Computed properties of Zr3VO8 (Immm)

This crystal was modelled from VO2 (P21/c) by replacing 75% of the V by Zr in an ordered pattern.

How was it computed?
PBE: plane-wave DFT (Quantum ESPRESSO), gave the structure
PET-OMat-S: machine-learned potential, relaxed for itself

Computing times, on virtual CPUs of a shared server
Method | k-points | One run
PBE (Quantum ESPRESSO) | 6×6×6 | 2.7 min on 8 CPUs
PET-OMat-S | n/a | under 1 s on 1 CPU
One run is the wall time to compute the 12-atom cell from scratch, at fixed geometry with those k-points, plus any analysis of its bands, orbitals and charges, which differs between methods.

The density of states is a broadened average over interpolated bands, and can be 20% or more from the value at the Fermi level itself. The orbitals' densities at the program's own Fermi level add up to more than the PBE density of states. Two such values in three are over 10% too low, and some by half. PBE often misses the gap of magnetic compounds like this one. The spins were started parallel, and another order may lie lower.

Where are the atoms?
The crystal is orthorhombic (Immm). Its primitive cell in extended XYZ format, in Å:
12
Lattice="5.7746 0.0004 -0.0612 1.7775 4.8217 2.6347 1.7769 -4.8217 2.6352" pbc="T T T"
O 5.483 -1.504 2.197
O 5.349 3.317 1.998
O 6.764 0.951 3.105
O 4.966 0.976 0.484
O 3.98 -3.317 3.21
O 3.846 1.505 3.012
O 2.565 -0.95 2.104
O 2.586 3.846 2.089
Zr 3.776 -2.411 1.287
Zr 0.887 0 1.316
Zr 2.667 0 3.954
V 3.776 2.411 1.287

What does the calculation predict?
Property | PBE | PET-OMat-S
Formation energy (eV/atom) | −3.067 | n/a
Spin moment per atom (μB) | 0.08 | n/a
Volume per atom (Å³) | 12.32 | 12.41
Density of states within 0.4 eV of E_F (states/eV per atom) | 0.29 | n/a

It has no band gap in PBE, and the states at the Fermi level are mainly V d.

What is known of its stability?
At 0 K, PBE in the program VASP finds it unstable, with imaginary vibration at the zone centre (down to 162i cm⁻¹).